Crystal record: SnGeSb4S8 (P1)

SnGeSb4S8 was built from SnGeSb4Te8 (Cm; itself made from GeSb2Te4 by substitution) by replacing Te by S.

Method
Structure relaxed by PBE in the program VASP. Also run on that structure: the hybrid HSE06@PBE (GPAW).

Computing times, on virtual CPUs of a shared server
Method | k-points | One run
PBE (VASP) | 5×5×5 | not given
HSE06@PBE (GPAW) | 3×3×3 | 8.8 min on 8 CPUs
One run is the wall time to compute the 14-atom cell from scratch, at fixed geometry with those k-points, plus any analysis of its bands, orbitals and charges, which differs between methods.

An atom moved by 0.9 Å as the cell relaxed, so its bonds may not be those that it was built with. The cell's proportions changed by 51% as it relaxed. The HSE06@PBE k-mesh misses a band edge, which was reached by a step of 0.33 eV along the PBE bands. The formation energy's elemental references include the S8 molecule.

Structure
Triclinic, P1 (No. 1), with a = 5.741 Å, b = 6.333 Å, c = 11.859 Å, α = 100.2°, β = 95.4°, γ = 102.5°
Ge (0.966, 0.940, 0.0254)
Sn (0.983, 0.443, 0.5293)
Sb (0.372, 0.780, 0.7817), (0.756, 0.378, 0.8843), (0.360, 0.262, 0.2708), (0.747, 0.865, 0.3773)
S (0.950, 0.795, 0.8203), (0.333, 0.412, 0.8281), (0.535, 0.511, 0.4659), (0.842, 0.064, 0.5769), (0.935, 0.272, 0.3073), (0.324, 0.902, 0.3263), (0.562, 0.027, 0.9773), (0.837, 0.598, 0.0791)

Properties
Property | PBE | HSE06@PBE
Band gap (eV) | 1.25 | 1.82
Formation energy (eV/atom) | −0.228 | n/a
Volume per atom (Å³) | 29.32 | n/a
Harmonic-mean hole mass (m_e) | 0.68 | n/a

In PBE the gap is indirect. The machine-learned potential SevenNet-l3i5+D3(BJ) has no result, as it relaxes the crystal to another structure.